Relaxed structures: Hf2N2O

Films of Hf2N2O with (010) faces were cut to different thicknesses. Each has the bulk's composition, and bare surfaces. Indices refer to the conventional cell of the ordered crystal (P21/m). The in-plane lattice was held at the bulk's, and all atoms relaxed.

Hf2N2O (P21/m), relaxed in HSE06:
{"group": "P2_1/m", "cell": {"a": 4.254, "b": 3.433, "c": 8.67, "beta": 100.5}, "sites": [["Hf", "2e", 0.121, 0.75, 0.1706], ["Hf", "2e", 0.29, 0.75, 0.6066], ["N", "2e", 0.2151, 0.25, 0.404], ["N", "2e", 0.3327, 0.25, 0.7488], ["O", "2e", 0.182, 0.25, 0.0631]]}

Hf2N2O (P21/m), relaxed in PBEsol:
{"group": "P2_1/m", "cell": {"a": 4.259, "b": 3.402, "c": 8.577, "beta": 100.67}, "sites": [["Hf", "2e", 0.121, 0.75, 0.172], ["Hf", "2e", 0.2901, 0.75, 0.606], ["N", "2e", 0.2143, 0.25, 0.4024], ["N", "2e", 0.3334, 0.25, 0.7497], ["O", "2e", 0.1882, 0.25, 0.061]]}

Hf2N2O (P21/m), relaxed in r2SCAN+rVV10:
{"group": "P2_1/m", "cell": {"a": 4.253, "b": 3.413, "c": 8.616, "beta": 100.33}, "sites": [["Hf", "2e", 0.1235, 0.75, 0.1707], ["Hf", "2e", 0.2892, 0.75, 0.6066], ["N", "2e", 0.2155, 0.25, 0.403], ["N", "2e", 0.3314, 0.25, 0.7496], ["O", "2e", 0.1886, 0.25, 0.061]]}

The (010) surface of Hf2N2O (P21/m), 3.4 Å film, relaxed in HSE06:
10
Lattice="8.6703 0.022 0 -0.7857 4.1811 0 0 0 14.7011" pbc="T T F"
O 7.366 4.08 6.17
N 1.406 2.642 6.592
Hf 1.278 0.45 6.783
Hf 5.068 1.247 6.822
N 4.555 3.314 6.831
N 3.329 0.889 7.87
Hf 2.816 2.956 7.88
Hf 6.607 3.754 7.918
N 6.479 1.561 8.109
O 0.518 0.123 8.532

The (010) surface of Hf2N2O (P21/m), 3.4 Å film, relaxed in PBEsol:
10
Lattice="8.5772 -0.0008 0 -0.7883 4.1851 0 0 0 14.7011" pbc="T T F"
O 7.281 4.051 6.159
N 1.378 2.636 6.616
Hf 1.279 0.452 6.801
Hf 5 1.232 6.801
N 4.494 3.303 6.817
N 3.295 0.881 7.884
Hf 2.789 2.953 7.9
Hf 6.51 3.733 7.9
N 6.411 1.548 8.085
O 0.508 0.133 8.542

The (010) surface of Hf2N2O (P21/m), 3.4 Å film, relaxed in r2SCAN:
10
Lattice="8.6639 0.0328 0 -0.7799 4.1823 0 0 0 14.7011" pbc="T T F"
O 7.373 4.09 6.162
N 1.404 2.647 6.607
Hf 1.28 0.456 6.795
Hf 5.06 1.251 6.815
N 4.551 3.319 6.819
N 3.333 0.896 7.882
Hf 2.824 2.964 7.886
Hf 6.604 3.759 7.906
N 6.48 1.568 8.095
O 0.511 0.125 8.539

The (010) surface of Hf2N2O (P21/m), 3.4 Å film, relaxed in r2SCAN+rVV10:
10
Lattice="8.6164 0.0298 0 -0.7771 4.1809 0 0 0 14.7011" pbc="T T F"
O 7.312 4.086 6.169
N 1.393 2.646 6.585
Hf 1.271 0.458 6.776
Hf 5.041 1.249 6.819
N 4.53 3.316 6.828
N 3.309 0.895 7.873
Hf 2.798 2.961 7.882
Hf 6.568 3.753 7.925
N 6.447 1.564 8.116
O 0.527 0.124 8.532

The (010) surface of Hf2N2O (P21/m), 5.1 Å film, relaxed in HSE06:
15
Lattice="8.6703 0.022 0 -0.7857 4.1811 0 0 0 16.4022" pbc="T T F"
O 7.237 4.176 6.178
Hf 1.198 0.364 6.353
N 1.519 2.534 6.477
Hf 5.092 1.214 6.699
N 4.654 3.285 6.725
O 0.754 0.084 8.201
N 3.679 0.897 8.201
N 6.416 1.525 8.201
Hf 2.774 2.879 8.201
Hf 6.535 3.727 8.201
Hf 5.092 1.214 9.703
N 4.654 3.285 9.677
N 1.519 2.534 9.925
Hf 1.198 0.364 10.049
O 7.237 4.176 10.224

The (010) surface of Hf2N2O (P21/m), 5.1 Å film, relaxed in PBEsol:
15
Lattice="8.5772 -0.0008 0 -0.7883 4.1851 0 0 0 16.4022" pbc="T T F"
O 7.915 0.026 6.186
Hf 1.198 0.372 6.362
N 1.507 2.505 6.475
Hf 5.029 1.201 6.702
N 4.6 3.274 6.747
O 0.769 0.009 8.201
N 3.624 0.879 8.201
N 6.346 1.519 8.201
Hf 2.741 2.873 8.201
Hf 6.435 3.71 8.201
Hf 5.029 1.201 9.7
N 4.6 3.274 9.655
N 1.507 2.505 9.928
Hf 1.198 0.372 10.04
O 7.915 0.026 10.216

The (010) surface of Hf2N2O (P21/m), 5.1 Å film, relaxed in r2SCAN:
15
Lattice="8.6639 0.0328 0 -0.7799 4.1823 0 0 0 16.4022" pbc="T T F"
O 7.234 4.186 6.176
Hf 1.199 0.365 6.351
N 1.515 2.541 6.482
Hf 5.092 1.219 6.698
N 4.656 3.291 6.726
O 0.754 0.092 8.201
N 3.679 0.903 8.201
N 6.42 1.532 8.201
Hf 2.774 2.886 8.201
Hf 6.536 3.732 8.201
Hf 5.092 1.219 9.704
N 4.656 3.291 9.676
N 1.515 2.541 9.92
Hf 1.199 0.365 10.051
O 7.234 4.186 10.227

The (010) surface of Hf2N2O (P21/m), 5.1 Å film, relaxed in r2SCAN+rVV10:
15
Lattice="8.6164 0.0298 0 -0.7771 4.1809 0 0 0 16.4022" pbc="T T F"
O 7.179 4.206 6.179
Hf 1.194 0.373 6.352
N 1.508 2.531 6.477
Hf 5.068 1.214 6.697
N 4.628 3.282 6.735
O 0.761 0.068 8.201
N 3.654 0.897 8.201
N 6.391 1.53 8.201
Hf 2.76 2.883 8.201
Hf 6.498 3.724 8.201
Hf 5.068 1.214 9.705
N 4.628 3.282 9.667
N 1.508 2.531 9.925
Hf 1.194 0.373 10.05
O 7.179 4.206 10.223

The (010) surface of Hf2N2O (P21/m), 6.8 Å film, relaxed in HSE06:
20
Lattice="8.6703 0.022 0 -0.7857 4.1811 0 0 0 18.1034" pbc="T T F"
O 7.115 4.104 6.127
N 1.244 2.669 6.213
Hf 1.088 0.474 6.303
Hf 4.98 1.225 6.828
N 4.556 3.305 6.916
N 3.183 0.866 7.618
Hf 2.553 2.913 7.726
Hf 6.496 3.766 8.039
O 0.554 0.47 8.155
N 6.245 1.48 8.366
N 1.639 2.723 9.737
O 7.33 3.733 9.949
Hf 1.388 0.437 10.064
Hf 5.331 1.291 10.378
N 4.702 3.337 10.486
N 3.329 0.898 11.188
Hf 2.904 2.978 11.275
Hf 6.796 3.729 11.801
N 6.641 1.534 11.89
O 0.77 0.099 11.977

The (010) surface of Hf2N2O (P21/m), 6.8 Å film, relaxed in PBEsol:
20
Lattice="8.5772 -0.0008 0 -0.7883 4.1851 0 0 0 18.1034" pbc="T T F"
O 7.047 4.04 6.135
Hf 1.093 0.485 6.346
N 1.233 2.68 6.258
Hf 4.909 1.21 6.833
N 4.489 3.295 6.919
N 3.143 0.858 7.703
Hf 2.529 2.911 7.777
Hf 6.402 3.74 8.038
O 0.507 0.556 8.179
N 6.186 1.464 8.342
N 1.603 2.72 9.761
O 7.282 3.629 9.924
Hf 1.387 0.444 10.065
Hf 5.26 1.273 10.327
N 4.646 3.327 10.401
N 3.3 0.89 11.184
Hf 2.88 2.974 11.27
N 6.556 1.505 11.845
Hf 6.696 3.7 11.757
O 0.742 0.145 11.968

The (010) surface of Hf2N2O (P21/m), 6.8 Å film, relaxed in r2SCAN:
20
Lattice="8.6639 0.0328 0 -0.7799 4.1823 0 0 0 18.1034" pbc="T T F"
O 7.124 4.116 6.121
N 1.252 2.682 6.233
Hf 1.092 0.486 6.314
Hf 4.977 1.231 6.829
N 4.561 3.313 6.912
N 3.194 0.877 7.657
Hf 2.563 2.923 7.744
Hf 6.496 3.772 8.032
O 0.549 0.493 8.162
N 6.252 1.486 8.359
N 1.632 2.729 9.744
O 7.335 3.722 9.942
Hf 1.388 0.443 10.072
Hf 5.321 1.292 10.359
N 4.69 3.339 10.447
N 3.323 0.902 11.191
Hf 2.907 2.984 11.274
Hf 6.792 3.729 11.789
N 6.632 1.533 11.87
O 0.76 0.099 11.982

The (010) surface of Hf2N2O (P21/m), 6.8 Å film, relaxed in r2SCAN+rVV10:
20
Lattice="8.6164 0.0298 0 -0.7771 4.1809 0 0 0 18.1034" pbc="T T F"
O 7.1 4.109 6.115
Hf 1.104 0.491 6.326
N 1.268 2.688 6.258
Hf 4.953 1.228 6.827
N 4.539 3.31 6.908
N 3.2 0.88 7.72
Hf 2.564 2.925 7.784
Hf 6.466 3.76 8.025
O 0.55 0.501 8.167
N 6.238 1.487 8.339
N 1.601 2.724 9.764
O 7.29 3.71 9.937
Hf 1.373 0.45 10.079
Hf 5.276 1.286 10.32
N 4.64 3.331 10.383
N 3.3 0.901 11.195
Hf 2.886 2.983 11.277
N 6.572 1.523 11.845
Hf 6.735 3.72 11.777
O 0.74 0.102 11.989
